Hexagonal NbCr6Ru6B8 from first principles

The starting structure is that of Nb7Ru6B8 (P6/m), with the Nb on one of its sites replaced by Cr.

VASP relaxed the atoms and the lattice in PBE, with PBE PAW potentials (B, Cr_pv, Nb_pv, Ru_pv), a 520 eV cutoff, Gaussian smearing of 0.1 eV and 4×4×9 k-points along the computed cell's own vectors. The spins are collinear and spin–orbit coupling is left out, so no moment has an orbital part. An atom's moment is the part within a sphere round it, so the atoms' moments needn't add up to the cell's. In a test, such moments on V to Ni lay typically 0.2 to 0.4 μB from measured ordered moments. In a test, a search of spin orders like the one below ended with antiparallel spins for three in four known antiferromagnets, and with parallel ones for seven in eight ferromagnets.

Computing times, on virtual CPUs of a shared server
Method | k-points | Work | Runs | Total CPU time
PBE (VASP) | 4×4×9 | 1 cell of 21 atoms, relaxed | 6 | 5.3 h
A total includes any relaxation, mostly from another method's geometry, and further runs for band edges, spin states, other properties or references, whose cells and meshes can differ.

The PBE formation energy is against the pure elements, each relaxed by the same method, and has no fitted corrections. In a test on known compounds, such values lay typically 0.05 eV per atom from measured enthalpies, and over 0.18 in one case of ten. It doesn't show whether the crystal is stable against other compounds.

The crystal is hexagonal (P6/m). Its 21-atom cell in fractional coordinates:
a, b, c = 9.165, 9.165, 2.957 Å; α, β, γ = 90°, 90°, 120°
B 0.6667 0.3333 0
B 0.3333 0.6667 0
B 0.772 0.9357 0.5
B 0.1637 0.228 0.5
B 0.0643 0.8363 0.5
B 0.228 0.0643 0.5
B 0.8363 0.772 0.5
B 0.9357 0.1637 0.5
Cr 0.9094 0.6477 0
Cr 0.7383 0.0906 0
Cr 0.3523 0.2617 0
Cr 0.0906 0.3523 0
Cr 0.2617 0.9094 0
Cr 0.6477 0.7383 0
Nb 0 0 0
Ru 0.4906 0.8543 0.5
Ru 0.3637 0.5094 0.5
Ru 0.1457 0.6363 0.5
Ru 0.5094 0.1457 0.5
Ru 0.6363 0.4906 0.5
Ru 0.8543 0.3637 0.5

Spin moments in μB, in the same order of atoms:
PBE: −0.02 0.02 0.00 0.00 0.00 0.00 0.00 0.00 0.68 0.68 0.68 −0.68 −0.68 −0.68 0.00 0.00 0.00 0.00 0.00 0.00 0.00

Property | Method and value
Net spin moment of the 21-atom cell | PBE gives 0.00 μB
Formation energy | PBE gives −0.325 eV/atom
Volume | PBE gives 10.25 Å³ per atom

In PBE the state given has antiparallel spins that cancel, and no gap or one of under 0.1 eV. Its spins started with sizes of 3 μB on Cr. The crystal was first relaxed from a start with parallel spins, and two other patterns of signs were then tried at that geometry. The lower lay 3 meV per atom of Cr below the first state, so it was relaxed in its turn and is the one given. The first had no atom with a moment of 0.1 μB or more, with a net moment of 0.00 μB for this cell. So small a difference leaves the true order open. The relaxation kept the symmetry of the atoms and their starting spins. Any distortions of under 0.02 Å were then averaged out.